Relaxed structures: Ti2GaC

A uniaxial stress strained Ti2GaC along [0001]. Positive strain is tensile. The atoms and the rest of the lattice relaxed, so that the only stress is the imposed one.

Ti2GaC (P63/mmc), relaxed in MS-PBEl (VASP):
{"group": "P6_3/mmc", "cell": {"a": 3.081, "c": 13.344}, "sites": [["C", "2a", 0, 0, 0], ["Ga", "2c", "1/3", "2/3", 0.25], ["Ti", "4f", "1/3", "2/3", 0.5861]]}

Ti2GaC (P63/mmc), -2.4% uniaxial strain along [0001], relaxed in r2SCAN (VASP):
{"group": "P6_3/mmc", "cell": {"a": 3.085, "c": 13.043}, "sites": [["C", "2a", 0, 0, 0], ["Ga", "2c", "1/3", "2/3", 0.25], ["Ti", "4f", "1/3", "2/3", 0.5868]]}

Ti2GaC (P63/mmc), -2.4% uniaxial strain along [0001], relaxed in PBEsol (VASP):
{"group": "P6_3/mmc", "cell": {"a": 3.059, "c": 12.981}, "sites": [["C", "2a", 0, 0, 0], ["Ga", "2c", "1/3", "2/3", 0.25], ["Ti", "4f", "1/3", "2/3", 0.5864]]}

Ti2GaC (P63/mmc), -2.4% uniaxial strain along [0001], relaxed in MS-PBEl (VASP):
{"group": "P6_3/mmc", "cell": {"a": 3.093, "c": 13.024}, "sites": [["C", "2a", 0, 0, 0], ["Ga", "2c", "1/3", "2/3", 0.25], ["Ti", "4f", "1/3", "2/3", 0.5872]]}

Ti2GaC (P63/mmc), -1.2% uniaxial strain along [0001], relaxed in r2SCAN (VASP):
{"group": "P6_3/mmc", "cell": {"a": 3.078, "c": 13.203}, "sites": [["C", "2a", 0, 0, 0], ["Ga", "2c", "1/3", "2/3", 0.25], ["Ti", "4f", "1/3", "2/3", 0.5862]]}

Ti2GaC (P63/mmc), -1.2% uniaxial strain along [0001], relaxed in PBEsol (VASP):
{"group": "P6_3/mmc", "cell": {"a": 3.052, "c": 13.141}, "sites": [["C", "2a", 0, 0, 0], ["Ga", "2c", "1/3", "2/3", 0.25], ["Ti", "4f", "1/3", "2/3", 0.5859]]}

Ti2GaC (P63/mmc), -1.2% uniaxial strain along [0001], relaxed in MS-PBEl (VASP):
{"group": "P6_3/mmc", "cell": {"a": 3.086, "c": 13.185}, "sites": [["C", "2a", 0, 0, 0], ["Ga", "2c", "1/3", "2/3", 0.25], ["Ti", "4f", "1/3", "2/3", 0.5867]]}

Ti2GaC (P63/mmc), +1.2% uniaxial strain along [0001], relaxed in r2SCAN (VASP):
{"group": "P6_3/mmc", "cell": {"a": 3.065, "c": 13.524}, "sites": [["C", "2a", 0, 0, 0], ["Ga", "2c", "1/3", "2/3", 0.25], ["Ti", "4f", "1/3", "2/3", 0.5851]]}

Ti2GaC (P63/mmc), +1.2% uniaxial strain along [0001], relaxed in PBEsol (VASP):
{"group": "P6_3/mmc", "cell": {"a": 3.039, "c": 13.46}, "sites": [["C", "2a", 0, 0, 0], ["Ga", "2c", "1/3", "2/3", 0.25], ["Ti", "4f", "1/3", "2/3", 0.5848]]}

Ti2GaC (P63/mmc), +1.2% uniaxial strain along [0001], relaxed in MS-PBEl (VASP):
{"group": "P6_3/mmc", "cell": {"a": 3.076, "c": 13.505}, "sites": [["C", "2a", 0, 0, 0], ["Ga", "2c", "1/3", "2/3", 0.25], ["Ti", "4f", "1/3", "2/3", 0.5854]]}

Ti2GaC (P63/mmc), +2.4% uniaxial strain along [0001], relaxed in r2SCAN (VASP):
{"group": "P6_3/mmc", "cell": {"a": 3.059, "c": 13.684}, "sites": [["C", "2a", 0, 0, 0], ["Ga", "2c", "1/3", "2/3", 0.25], ["Ti", "4f", "1/3", "2/3", 0.5845]]}

Ti2GaC (P63/mmc), +2.4% uniaxial strain along [0001], relaxed in PBEsol (VASP):
{"group": "P6_3/mmc", "cell": {"a": 3.033, "c": 13.619}, "sites": [["C", "2a", 0, 0, 0], ["Ga", "2c", "1/3", "2/3", 0.25], ["Ti", "4f", "1/3", "2/3", 0.5843]]}

Ti2GaC (P63/mmc), +2.4% uniaxial strain along [0001], relaxed in MS-PBEl (VASP):
{"group": "P6_3/mmc", "cell": {"a": 3.071, "c": 13.665}, "sites": [["C", "2a", 0, 0, 0], ["Ga", "2c", "1/3", "2/3", 0.25], ["Ti", "4f", "1/3", "2/3", 0.5848]]}

Ti2GaC (P63/mmc), +2.4% uniaxial strain along [0001], other dimensions held, relaxed in r2SCAN (VASP):
{"group": "P6_3/mmc", "cell": {"a": 3.071, "c": 13.684}, "sites": [["C", "2a", 0, 0, 0], ["Ga", "2c", "1/3", "2/3", 0.25], ["Ti", "4f", "1/3", "2/3", 0.5844]]}

Ti2GaC (P63/mmc), +2.4% uniaxial strain along [0001], other dimensions held, relaxed in PBEsol (VASP):
{"group": "P6_3/mmc", "cell": {"a": 3.045, "c": 13.619}, "sites": [["C", "2a", 0, 0, 0], ["Ga", "2c", "1/3", "2/3", 0.25], ["Ti", "4f", "1/3", "2/3", 0.5841]]}

Ti2GaC (P63/mmc), +2.4% uniaxial strain along [0001], other dimensions held, relaxed in MS-PBEl (VASP):
{"group": "P6_3/mmc", "cell": {"a": 3.081, "c": 13.665}, "sites": [["C", "2a", 0, 0, 0], ["Ga", "2c", "1/3", "2/3", 0.25], ["Ti", "4f", "1/3", "2/3", 0.5847]]}
